Relaxed structures: HgZn3Se2Te2

In HgZn3Se2Te2, one Zn atom in 12 (site 2 of 3) was replaced by Fe, Cd or In. All runs used one cell of 32 atoms, in which the atoms and the lattice relaxed.

HgZn3Se2Te2 (R3m), relaxed in HSE03:
{"group": "R3m", "cell": {"a": 4.265, "c": 42.141}, "sites": [["Hg", "3a", 0, 0, 0.496], ["Se", "3a", 0, 0, 0.4333], ["Se", "3a", 0, 0, 0.939], ["Te", "3a", 0, 0, 0.1924], ["Te", "3a", 0, 0, 0.6866], ["Zn", "3a", 0, 0, 0.2554], ["Zn", "3a", 0, 0, 0.7498], ["Zn", "3a", 0, 0, 0.9976]]}

Fe substituting for Zn (site 2 of 3) in HgZn3Se2Te2 (R3m), 1 in 12, spin-polarized, relaxed in r2SCAN (doubtful: the run may have ended in a false, metastable or unconverged electronic or spin state):
{"group": "R3m", "cell": {"a": 8.461, "c": 42.05}, "sites": [["Fe", "3a", 0, 0, 0.2497], ["Hg", "3a", 0, 0, 0.5049], ["Hg", "9b", 0.0006, 0.5003, 0.505], ["Se", "3a", 0, 0, 0.0607], ["Se", "3a", 0, 0, 0.5674], ["Se", "9b", 0.0002, 0.5001, 0.0607], ["Se", "9b", 0.1668, 0.3335, 0.9007], ["Te", "3a", 0, 0, 0.3127], ["Te", "3a", 0, 0, 0.8069], ["Te", "9b", 0.0002, 0.5001, 0.807], ["Te", "9b", 0.0002, 0.5001, 0.3135], ["Zn", "3a", 0, 0, 0.0023], ["Zn", "3a", 0, 0, 0.7441], ["Zn", "9b", 0.0001, 0.5, 0.7442], ["Zn", "9b", 0.0014, 0.5007, 0.0023], ["Zn", "9b", 0.1676, 0.3352, 0.5838]]}

Fe substituting for Zn (site 2 of 3) in HgZn3Se2Te2 (R3m), 1 in 12, spin-polarized, relaxed in PBEsol:
{"group": "R3m", "cell": {"a": 8.386, "c": 41.737}, "sites": [["Fe", "3a", 0, 0, 0.7503], ["Hg", "3a", 0, 0, 0.4952], ["Hg", "9b", 0.167, 0.334, 0.8278], ["Se", "3a", 0, 0, 0.4328], ["Se", "3a", 0, 0, 0.9392], ["Se", "9b", 0.0045, 0.5023, 0.4323], ["Se", "9b", 0.1669, 0.3338, 0.2727], ["Te", "3a", 0, 0, 0.193], ["Te", "3a", 0, 0, 0.6883], ["Te", "9b", 0.1668, 0.3335, 0.02], ["Te", "9b", 0.1671, 0.3343, 0.5263], ["Zn", "3a", 0, 0, 0.2561], ["Zn", "3a", 0, 0, 0.9977], ["Zn", "9b", 0.0018, 0.5009, 0.7497], ["Zn", "9b", 0.1667, 0.3335, 0.5893], ["Zn", "9b", 0.1678, 0.3355, 0.3311]]}

Cd substituting for Zn (site 2 of 3) in HgZn3Se2Te2 (R3m), 1 in 12, relaxed in r2SCAN:
{"group": "R3m", "cell": {"a": 8.524, "c": 42.131}, "sites": [["Cd", "3a", 0, 0, 0.25], ["Hg", "3a", 0, 0, 0.5052], ["Hg", "9b", 0.0018, 0.5009, 0.5032], ["Se", "3a", 0, 0, 0.0609], ["Se", "3a", 0, 0, 0.5677], ["Se", "9b", 0.0161, 0.5081, 0.5658], ["Se", "9b", 0.1671, 0.3343, 0.3945], ["Te", "3a", 0, 0, 0.3166], ["Te", "3a", 0, 0, 0.8061], ["Te", "9b", 0, 0.5, 0.3136], ["Te", "9b", 0.1676, 0.3352, 0.1405], ["Zn", "3a", 0, 0, 0.0025], ["Zn", "3a", 0, 0, 0.7441], ["Zn", "9b", 0, 0.5, 0.7444], ["Zn", "9b", 0.1674, 0.3348, 0.5839], ["Zn", "9b", 0.168, 0.336, 0.3363]]}

Cd substituting for Zn (site 2 of 3) in HgZn3Se2Te2 (R3m), 1 in 12, relaxed in PBEsol:
{"group": "R3m", "cell": {"a": 8.462, "c": 41.822}, "sites": [["Cd", "3a", 0, 0, 0.7498], ["Hg", "3a", 0, 0, 0.4949], ["Hg", "9b", 0.1676, 0.3351, 0.83], ["Se", "3a", 0, 0, 0.4324], ["Se", "3a", 0, 0, 0.939], ["Se", "9b", 0.0009, 0.5004, 0.9387], ["Se", "9b", 0.1745, 0.3489, 0.7675], ["Te", "3a", 0, 0, 0.1938], ["Te", "3a", 0, 0, 0.6834], ["Te", "9b", 0, 0.5, 0.6864], ["Te", "9b", 0.0017, 0.5008, 0.1928], ["Zn", "3a", 0, 0, 0.2561], ["Zn", "3a", 0, 0, 0.9975], ["Zn", "9b", 0.0009, 0.5004, 0.7495], ["Zn", "9b", 0.0029, 0.5015, 0.997], ["Zn", "9b", 0.1667, 0.3334, 0.589]]}

Cd substituting for Zn (site 2 of 3) in HgZn3Se2Te2 (R3m), 1 in 12, relaxed in HSE03:
{"group": "R3m", "cell": {"a": 8.574, "c": 42.268}, "sites": [["Cd", "3a", 0, 0, 0.25], ["Hg", "3a", 0, 0, 0.5046], ["Hg", "9b", 0.0018, 0.5009, 0.5029], ["Se", "3a", 0, 0, 0.0611], ["Se", "3a", 0, 0, 0.5671], ["Se", "9b", 0.0147, 0.5073, 0.5655], ["Se", "9b", 0.1671, 0.3342, 0.3948], ["Te", "3a", 0, 0, 0.3164], ["Te", "3a", 0, 0, 0.8068], ["Te", "9b", 0.0001, 0.5, 0.3135], ["Te", "9b", 0.1673, 0.3347, 0.1411], ["Zn", "3a", 0, 0, 0.0025], ["Zn", "3a", 0, 0, 0.7444], ["Zn", "9b", 0.0001, 0.5, 0.7447], ["Zn", "9b", 0.1673, 0.3346, 0.5835], ["Zn", "9b", 0.168, 0.336, 0.3363]]}

Cd substituting for Zn (site 2 of 3) in HgZn3Se2Te2 (R3m), 1 in 12, relaxed in HSE06:
{"group": "R3m", "cell": {"a": 8.563, "c": 42.223}, "sites": [["Cd", "3a", 0, 0, 0.75], ["Hg", "3a", 0, 0, 0.4954], ["Hg", "9b", 0.1676, 0.3352, 0.8304], ["Se", "3a", 0, 0, 0.433], ["Se", "3a", 0, 0, 0.9389], ["Se", "9b", 0.0008, 0.5004, 0.9386], ["Se", "9b", 0.174, 0.348, 0.7679], ["Te", "3a", 0, 0, 0.1932], ["Te", "3a", 0, 0, 0.6836], ["Te", "9b", 0.0013, 0.5007, 0.1922], ["Te", "9b", 0.1667, 0.3334, 0.0199], ["Zn", "3a", 0, 0, 0.2556], ["Zn", "3a", 0, 0, 0.9975], ["Zn", "9b", 0.0013, 0.5006, 0.7498], ["Zn", "9b", 0.0027, 0.5013, 0.997], ["Zn", "9b", 0.1667, 0.3334, 0.5886]]}

In substituting for Zn (site 2 of 3) in HgZn3Se2Te2 (R3m), 1 in 12, relaxed in r2SCAN:
32
Lattice="8.5695 0.0092 -0.004 4.2768 -7.4187 0.0041 -4.2756 2.4815 -14.0318" pbc="T T T"
Zn 8.575 -4.941 -13.897
Zn -2.105 -1.226 -13.891
Zn 2.115 -1.203 -13.892
Zn 0.003 2.46 -13.897
Se 6.437 -1.223 -11.45
Se 4.283 -4.934 -11.449
Se 8.572 -4.933 -11.443
Se 2.142 -1.22 -11.446
Zn 2.15 -3.705 -10.767
Zn 6.419 -3.688 -10.77
Zn 0.01 0.002 -10.795
Zn 4.288 0.022 -10.772
Te -0.085 0.166 -8.176
Te 6.491 -3.806 -8.111
Te 2.098 -3.563 -8.108
Te 4.354 -0.159 -8.117
Hg 8.468 -2.262 -6.953
Hg 10.562 -6.015 -6.921
Hg 2.213 1.063 -6.94
Hg 4.372 -2.664 -6.776
Se 6.267 -6.282 -4.264
Se 10.828 -6.247 -4.259
Se 8.564 -2.279 -4.272
Se 4.285 -2.482 -4.141
In 8.537 -4.925 -3.585
Zn 4.269 -4.949 -3.46
Zn 2.139 -1.24 -3.462
Zn 6.421 -1.229 -3.465
Te 4.285 -4.962 -0.809
Te 2.142 -1.246 -0.811
Te 6.425 -1.225 -0.814
Te 8.56 -4.936 -0.702

In substituting for Zn (site 2 of 3) in HgZn3Se2Te2 (R3m), 1 in 12, relaxed in PBEsol:
32
Lattice="8.5061 0.0068 -0.003 4.2472 -7.3648 0.0059 -4.2461 2.4668 -13.9152" pbc="T T T"
Zn 8.512 -4.908 -13.778
Zn -2.087 -1.216 -13.774
Zn 2.093 -1.19 -13.773
Zn -0.001 2.443 -13.782
Se 4.251 -4.898 -11.344
Se 8.506 -4.896 -11.338
Se 2.125 -1.211 -11.34
Se 6.387 -1.214 -11.345
Zn 2.133 -3.678 -10.677
Zn 6.368 -3.66 -10.678
Zn 0.008 0.002 -10.704
Zn 4.254 0.023 -10.684
Te -0.094 0.202 -8.102
Te 6.463 -3.795 -8.039
Te 2.069 -3.513 -8.037
Te 4.339 -0.181 -8.049
Hg 10.467 -5.95 -6.857
Hg -0.114 -2.222 -6.893
Hg 2.215 1.036 -6.882
Hg 4.349 -2.669 -6.729
Se 6.226 -6.239 -4.233
Se 10.745 -6.201 -4.225
Se 8.498 -2.264 -4.244
Se 4.254 -2.468 -4.115
In 8.475 -4.889 -3.547
Zn 4.24 -4.91 -3.435
Zn 2.129 -1.236 -3.439
Zn 6.367 -1.225 -3.441
Te 4.256 -4.931 -0.802
Te 2.127 -1.241 -0.806
Te 6.376 -1.217 -0.807
Te 8.496 -4.9 -0.687
